Relaxed structures: LaSe

In LaSe, every Se atom was replaced by N, S or Te. Each began in the structure of LaSe, and the atoms and the lattice relaxed within its symmetry.

LaSe (Fm-3m), relaxed in PBE (VASP):
{"group": "Fm-3m", "cell": {"a": 6.104}, "sites": [["La", "4a", 0, 0, 0], ["Se", "4b", 0, 0, 0.5]]}

LaSe (Fm-3m), relaxed in PBEsol (CP2K):
{"group": "Fm-3m", "cell": {"a": 6.057}, "sites": [["La", "4a", 0, 0, 0], ["Se", "4b", 0, 0, 0.5]]}

LaN (Fm-3m), unstable to distortion according to a learned potential, relaxed in PBEsol (CP2K):
{"group": "Fm-3m", "cell": {"a": 5.282}, "sites": [["La", "4a", 0, 0, 0], ["N", "4b", 0, 0, 0.5]]}

LaS (Fm-3m), relaxed in PBEsol (CP2K):
{"group": "Fm-3m", "cell": {"a": 5.834}, "sites": [["La", "4a", 0, 0, 0], ["S", "4b", 0, 0, 0.5]]}

LaTe (Fm-3m), relaxed in PBE (VASP):
{"group": "Fm-3m", "cell": {"a": 6.484}, "sites": [["La", "4a", 0, 0, 0], ["Te", "4b", 0, 0, 0.5]]}

LaTe (Fm-3m), relaxed in PBEsol (CP2K):
{"group": "Fm-3m", "cell": {"a": 6.436}, "sites": [["La", "4a", 0, 0, 0], ["Te", "4b", 0, 0, 0.5]]}

LaTe (Fm-3m), held on the lattice of LaSe, relaxed in PBE (VASP):
{"group": "Fm-3m", "cell": {"a": 6.104}, "sites": [["La", "4a", 0, 0, 0], ["Te", "4b", 0, 0, 0.5]]}

LaTe (Fm-3m), held on the lattice of LaSe, relaxed in WC (Quantum ESPRESSO):
{"group": "Fm-3m", "cell": {"a": 6.029}, "sites": [["La", "4a", 0, 0, 0], ["Te", "4b", 0, 0, 0.5]]}

LaTe (Fm-3m), held on the lattice of LaSe, relaxed in PBEsol (CP2K):
{"group": "Fm-3m", "cell": {"a": 6.057}, "sites": [["La", "4a", 0, 0, 0], ["Te", "4b", 0, 0, 0.5]]}
